Relaxed structures: ScS

In ScS, a fraction x of the S atoms was replaced by P. Every composition used one cell of 8 atoms with 4 of these sites, and the atoms and the lattice relaxed.

ScS (Fm-3m), relaxed in LDA (VASP):
{"group": "Fm-3m", "cell": {"a": 5.107}, "sites": [["S", "4b", 0, 0, 0.5], ["Sc", "4a", 0, 0, 0]]}

ScS (Fm-3m), relaxed in TM (VASP):
{"group": "Fm-3m", "cell": {"a": 5.196}, "sites": [["S", "4b", 0, 0, 0.5], ["Sc", "4a", 0, 0, 0]]}

Sc4PS3 (Pm-3m), relaxed in PBEsol (Quantum ESPRESSO):
{"group": "Pm-3m", "cell": {"a": 5.17}, "sites": [["P", "1b", 0.5, 0.5, 0.5], ["S", "3d", 0, 0, 0.5], ["Sc", "1a", 0, 0, 0], ["Sc", "3c", 0, 0.5, 0.5]]}

Sc4PS3 (Pm-3m), relaxed in LDA (SIESTA):
{"group": "Pm-3m", "cell": {"a": 5.13}, "sites": [["P", "1b", 0.5, 0.5, 0.5], ["S", "3d", 0, 0, 0.5], ["Sc", "1a", 0, 0, 0], ["Sc", "3c", 0, 0.5, 0.5]]}

Sc2PS (P4/mmm), relaxed in r2SCAN (VASP):
{"group": "P4/mmm", "cell": {"a": 3.728, "c": 5.262}, "sites": [["P", "1b", 0, 0, 0.5], ["S", "1c", 0.5, 0.5, 0], ["Sc", "1a", 0, 0, 0], ["Sc", "1d", 0.5, 0.5, 0.5]]}

Sc2PS (P4/mmm), relaxed in PBEsol (Quantum ESPRESSO):
{"group": "P4/mmm", "cell": {"a": 3.676, "c": 5.189}, "sites": [["P", "1b", 0, 0, 0.5], ["S", "1c", 0.5, 0.5, 0], ["Sc", "1a", 0, 0, 0], ["Sc", "1d", 0.5, 0.5, 0.5]]}

Sc2PS (P4/mmm), relaxed in LDA (VASP):
{"group": "P4/mmm", "cell": {"a": 3.649, "c": 5.151}, "sites": [["P", "1b", 0, 0, 0.5], ["S", "1c", 0.5, 0.5, 0], ["Sc", "1a", 0, 0, 0], ["Sc", "1d", 0.5, 0.5, 0.5]]}

Sc2PS (P4/mmm), relaxed in TM (VASP):
{"group": "P4/mmm", "cell": {"a": 3.706, "c": 5.234}, "sites": [["P", "1b", 0, 0, 0.5], ["S", "1c", 0.5, 0.5, 0], ["Sc", "1a", 0, 0, 0], ["Sc", "1d", 0.5, 0.5, 0.5]]}

Sc4P3S (Pm-3m), relaxed in PBEsol (Quantum ESPRESSO):
{"group": "Pm-3m", "cell": {"a": 5.22}, "sites": [["P", "3c", 0, 0.5, 0.5], ["S", "1a", 0, 0, 0], ["Sc", "1b", 0.5, 0.5, 0.5], ["Sc", "3d", 0, 0, 0.5]]}

Sc4P3S (Pm-3m), relaxed in LDA (SIESTA):
{"group": "Pm-3m", "cell": {"a": 5.177}, "sites": [["P", "3c", 0, 0.5, 0.5], ["S", "1a", 0, 0, 0], ["Sc", "1b", 0.5, 0.5, 0.5], ["Sc", "3d", 0, 0, 0.5]]}

ScP (Fm-3m), relaxed in TM (VASP):
{"group": "Fm-3m", "cell": {"a": 5.286}, "sites": [["P", "4b", 0, 0, 0.5], ["Sc", "4a", 0, 0, 0]]}
